Relaxed structures: RbKZnGe

In RbKZnGe, one K atom in 8 was replaced by Sr, Ba or Pb. All runs used one cell of 32 atoms, in which the atoms and the lattice relaxed.

Sr substituting for K in RbKZnGe (Amm2), 1 in 8, spin-polarized, relaxed in r2SCAN:
32
Lattice="-6.0324 0.3153 -8.034 -6.0324 -0.3153 8.034 0 10.6841 -0.4245" pbc="T T T"
Ge -6.172 0.333 -4.803
Rb -6.026 7.456 -4.197
Rb -5.95 3.831 -4.097
Zn -7.65 0.13 -2.891
Zn -4.605 0.222 -2.935
K -3.016 7.123 -1.958
K -9.049 3.486 -1.855
K -9.049 7.07 -1.855
K -3.016 3.539 -1.755
Ge -9.049 10.605 -1.363
Ge -3.016 0.072 -1.086
Ge -6.005 5.507 -0.909
Rb -6.009 9.059 -0.353
Rb -0.024 9.059 -0.353
Rb -11.998 1.931 -0.057
Rb -6.099 1.931 -0.057
Zn -10.576 5.385 0.95
Zn -7.521 5.385 0.95
Zn -4.546 5.171 0.955
Zn -1.487 5.171 0.955
K -3.016 8.308 2.004
K -9.049 8.774 1.979
Sr -3.016 1.328 2.306
K -9.049 1.623 2.27
Ge -3.016 4.717 2.767
Ge -9.049 5.254 2.792
Ge -5.893 0.017 3.231
Rb -6.039 7.141 3.837
Rb -6.115 3.516 3.937
Zn -4.415 -0.185 5.143
Zn -7.46 -0.093 5.099
Ge -6.06 5.191 7.125

Sr substituting for K in RbKZnGe (Amm2), 1 in 8, spin-polarized, relaxed in PBEsol:
32
Lattice="-5.9965 0.1839 -7.9826 -5.9965 -0.1839 7.9826 0 10.5691 -0.2516" pbc="T T T"
Ge -6.15 0.184 -4.798
Rb -5.993 7.235 -4.088
Rb -5.933 3.643 -4.004
Zn -4.605 0.148 -2.908
Zn -7.583 0.081 -2.848
K -8.995 3.507 -1.771
K -2.998 7.104 -1.837
K -2.998 3.555 -1.694
K -8.995 7.086 -1.71
Ge -2.998 0.117 -1.072
Ge -8.995 10.579 -1.149
Ge -5.987 5.443 -0.86
Rb -5.974 8.936 -0.202
Rb -0.023 8.936 -0.202
Rb -11.945 1.919 -0.033
Rb -6.044 1.919 -0.033
Zn -4.534 5.124 1.019
Zn -1.462 5.124 1.019
Zn -10.515 5.337 1.032
Zn -7.475 5.337 1.032
K -2.998 8.248 2.125
K -8.995 8.723 2.134
Sr -2.998 1.371 2.323
K -8.995 1.69 2.296
Ge -2.998 4.696 2.835
Ge -8.995 5.238 2.892
Ge -5.843 0 3.185
Rb -6 7.051 3.895
Rb -6.06 3.459 3.979
Zn -4.41 -0.103 5.135
Zn -7.388 -0.036 5.075
Ge -6.006 5.259 7.123

Ba substituting for K in RbKZnGe (Amm2), 1 in 8, spin-polarized, relaxed in r2SCAN:
32
Lattice="-6.0699 0.2053 -8.0416 -6.0699 -0.2053 8.0416 0 10.6821 -0.2792" pbc="T T T"
Rb -6.075 9.206 -8.254
Ge -6.175 0.233 -4.791
Rb -5.999 3.748 -4.05
Rb -6.069 7.357 -4.113
Zn -7.684 10.755 -3.173
Zn -4.618 0.125 -2.926
K -3.035 7.144 -1.856
K -9.105 3.53 -1.786
K -9.105 7.102 -1.773
K -3.035 3.567 -1.744
Ge -9.105 10.63 -1.227
Ge -3.035 0.061 -1.076
Ge -6.046 5.449 -0.833
Rb -6.064 9.001 -0.212
Rb -12.054 1.879 -0.07
Rb -6.155 1.879 -0.07
Zn -4.561 5.22 1.032
Zn -1.509 5.22 1.032
Zn -10.639 5.379 1.026
Zn -7.57 5.379 1.026
K -3.035 8.426 2.125
K -9.105 8.823 2.126
Ba -3.035 1.438 2.25
K -9.105 1.679 2.308
Ge -3.035 4.935 2.883
Ge -9.105 5.296 2.871
Ge -5.965 0.028 3.251
Rb -6.071 7.152 3.929
Rb -6.14 3.542 3.991
Zn -4.456 10.549 4.868
Zn -7.521 -0.081 5.116
Ge -6.094 5.243 7.209

Ba substituting for K in RbKZnGe (Amm2), 1 in 8, spin-polarized, relaxed in PBEsol:
32
Lattice="-6.0346 0.1382 -7.9788 -6.0346 -0.1382 7.9788 0 10.5888 -0.1903" pbc="T T T"
Rb -6.04 9.05 -8.118
Ge -6.147 0.149 -4.775
Rb -6.03 7.212 -4.051
Rb -5.977 3.627 -3.991
Zn -7.618 0.05 -2.852
Zn -4.606 0.088 -2.894
K -3.017 7.124 -1.78
K -9.052 3.537 -1.737
K -3.017 3.574 -1.697
K -9.052 7.097 -1.695
Ge -9.052 10.599 -1.108
Ge -3.017 0.109 -1.049
Ge -6.021 5.415 -0.819
Rb -11.994 1.891 -0.052
Rb -6.11 1.891 -0.052
Rb -6.029 8.912 -0.139
Zn -4.547 5.169 1.057
Zn -1.488 5.169 1.057
Zn -10.579 5.343 1.062
Zn -7.525 5.343 1.062
K -3.017 8.328 2.184
K -9.052 8.754 2.194
Ba -3.017 1.432 2.255
K -9.052 1.715 2.319
Ge -3.017 4.866 2.904
Ge -9.052 5.265 2.92
Ge -5.922 0.011 3.204
Rb -6.039 7.074 3.928
Rb -6.092 3.489 3.988
Zn -7.463 -0.05 5.085
Zn -4.452 -0.088 5.127
Ge -6.048 5.277 7.16

Pb substituting for K in RbKZnGe (Amm2), 1 in 8, spin-polarized, relaxed in r2SCAN:
32
Lattice="-6.0872 -0.0339 -8.0562 -6.0872 0.0339 8.0562 0 10.6198 0.0481" pbc="T T T"
Ge -6.379 -0.005 -4.827
Rb -6.151 7.099 -3.977
Rb -6.076 3.488 -3.909
Zn -4.767 0.045 -3.058
Zn -7.751 0.092 -2.816
K -3.044 6.974 -1.747
K -9.131 3.424 -1.645
K -9.131 7.082 -1.552
K -3.044 3.433 -1.532
Ge -3.044 10.456 -1.376
Ge -9.131 10.601 -0.781
Ge -6.059 5.351 -0.678
Rb -6.073 8.903 -0.021
Rb -5.857 1.812 0.168
Rb -0.231 1.812 0.168
Zn -10.683 5.332 1.186
Zn -7.579 5.332 1.186
Zn -4.567 5.266 1.19
Zn -1.52 5.266 1.19
K -3.044 8.921 2.188
K -9.131 1.813 2.326
K -9.131 8.887 2.433
Pb -3.044 1.792 2.779
Ge -9.131 5.339 3.017
Ge -3.044 5.074 3.063
Ge -5.795 0.029 3.229
Rb -6.098 3.522 4.147
Rb -6.023 7.133 4.079
Zn -7.408 0.079 4.999
Zn -4.424 0.126 5.241
Ge -6.115 5.385 7.378
Rb -6.101 8.937 8.035

Pb substituting for K in RbKZnGe (Amm2), 1 in 8, spin-polarized, relaxed in PBEsol:
32
Lattice="-5.9955 -0.0237 -8.0134 -5.9955 0.0237 8.0134 0 10.5024 0.0349" pbc="T T T"
Ge -6.288 0.003 -4.84
Rb -6.065 7.025 -3.973
Rb -5.982 3.432 -3.89
Zn -4.71 0.049 -3.023
Zn -7.626 0.104 -2.803
K -2.998 6.942 -1.741
K -8.993 3.385 -1.635
K -2.998 3.42 -1.545
K -8.993 7.028 -1.539
Ge -2.998 10.379 -1.328
Ge -8.993 10.496 -0.769
Ge -5.971 5.316 -0.713
Rb -5.985 8.816 -0.033
Rb -5.78 1.826 0.168
Rb -0.216 1.826 0.168
Zn -4.498 5.187 1.174
Zn -1.498 5.187 1.174
Zn -10.522 5.281 1.176
Zn -7.464 5.281 1.176
K -2.998 8.752 2.174
K -8.993 1.791 2.318
K -8.993 8.774 2.414
Pb -2.998 1.709 2.728
Ge -8.993 5.272 3.028
Ge -2.998 4.927 3.06
Ge -5.703 0.027 3.173
Rb -5.926 7.049 4.04
Rb -6.009 3.456 4.123
Zn -7.281 0.072 4.991
Zn -4.365 0.127 5.21
Ge -6.02 5.34 7.301
Rb -6.006 8.839 7.98
